Crystal record: Ba2Ag2Zn4GaPb (C2)

Ba2Ag2Zn4GaPb was modelled from BaAgZn2Ga (Imm2) by replacing 50% of the Ga by Pb in an ordered pattern.

How was it computed?
VASP relaxed the cell in r2SCAN, with PBE PAW potentials (Zn, Ga_d, Ag, Ba_sv_GW, Pb_d), a 520 eV cutoff, Gaussian smearing of 0.1 eV. A copy was also relaxed with PBEsol (VASP) and the machine-learned potential PET-MAD-S 1.6.

Computing times, on virtual CPUs of a shared Intel Xeon server
Method | k-points | One run
r2SCAN (VASP) | 8×8×7 | not given
r2SCAN (GPAW) | 8×8×7 | 29 min on 8 CPUs
PBEsol (VASP) | 8×8×7 | not given
MS1 (VASP) | 8×8×7 | not given
PET-MAD-S 1.6 | n/a | under 1 s on 1 CPU
One run is the wall time to compute the 10-atom cell from scratch, at fixed geometry with those k-points, plus any analysis of its bands, orbitals and charges, which differs between methods.

The density of states is a broadened average over interpolated bands, and can be 20% or more from the value at the Fermi level itself. The k-mesh alone changes the proportions of a cell here by 1.9%, so axial ratios and single lattice constants are uncertain by about that much. The k-mesh alone can make changes of about 3% in the density of states, so its trend here is hardly resolved.

Where are the atoms?
Monoclinic, C2 (No. 5), with a = 6.721 Å, b = 10.536 Å, c = 6.770 Å, β = 90.6°
Zn 2a (0, 0.3646, 0), 2b (0, 0.8626, 1/2), 4c (0.215, 0.2536, 0.721)
Pb 2a (0, 0.6412, 0)
Ga 2b (0, 0.1024, 1/2)
Ag 4c (0.217, 0.2523, 0.278)
Ba 2a (0, 0.9950, 0), 2b (0, 0.5147, 1/2)

What does the calculation predict?
Property | r2SCAN | PBEsol | PET-MAD-S 1.6
Formation energy (eV/atom) | −0.290 | −0.250 | −0.308
Volume per atom (Å³) | 23.97 | 23.11 | 23.99
Bulk modulus (GPa) | n/a | n/a | 44
Density of states within 0.4 eV of E_F (states/eV per atom) | 0.46 | 0.52 | n/a

It has no band gap in r2SCAN.

What is known of its stability?
At 0 K, PET-MAD-S 1.6 finds no imaginary vibration in a supercell of 80 atoms. Its r2SCAN energy of mixing from BaAgZn2Ga and BaAgZn2Pb in the Imm2 structure is −13 meV/atom.